Trigonal LaLuCu2Ni2 from first principles

This crystal was derived from LaScCu4 (P6/mmm) by replacing 50% of the Cu by Ni in an ordered pattern, then replacing Sc by Lu.

Method
r2SCAN: meta-GGA DFT (VASP), gave the structure
HSE06: hybrid DFT (VASP), at the r2SCAN geometry
PBEsol: plane-wave DFT (VASP), relaxed for itself
PET-OMat-S: machine-learned potential, relaxed for itself

Computing times, on virtual CPUs of a shared Intel Xeon server
Method | k-points | One run
r2SCAN (VASP) | 10×10×6 | not given
r2SCAN (GPAW) | 10×10×6 | 2.7 min on 8 CPUs
PBEsol (VASP) | 10×10×6 | not given
OFR2 (VASP) | 10×10×6 | not given
revTPSS (VASP) | 10×10×6 | not given
HSE06 (VASP) | 8×8×6 | not given
PET-OMat-S | n/a | under 1 s on 1 CPU
One run is the wall time to compute the 6-atom cell from scratch, at fixed geometry with those k-points, plus any analysis of its bands, orbitals and charges, which differs between methods. HSE06 (VASP) takes its exact exchange from every second k-point along each axis.

The properties listed below are for a state with no moment on Ni. HSE06 tends to make a metal's bands too wide and its moments too large, so a GGA is often nearer to measurement. The density of states is a broadened average over interpolated bands, and can be 20% or more from the value at the Fermi level itself.

Structure
Trigonal, P-3m1 (No. 164), with a = 4.136 Å, c = 7.341 Å
Lu 1b (0, 0, 1/2)
Ni 2d (1/3, 2/3, 0.281)
Cu 2d (2/3, 1/3, 0.285)
La 1a (0, 0, 0)

Properties
Method | Formation energy (eV/atom) | Volume per atom (Å³) | Bulk modulus (GPa) | Density of states at E_F (states/eV per atom)
r2SCAN | −0.275 | 18.12 | n/a | 0.59
HSE06 | n/a | n/a | n/a | 0.37
PBEsol | −0.264 | 17.60 | n/a | 0.62
PET-OMat-S | −0.307 | 18.30 | 82 | n/a

It has no band gap in r2SCAN. It has none in HSE06 either.

Stability
At 0 K, PET-OMat-S finds a vibration that is very soft or unstable.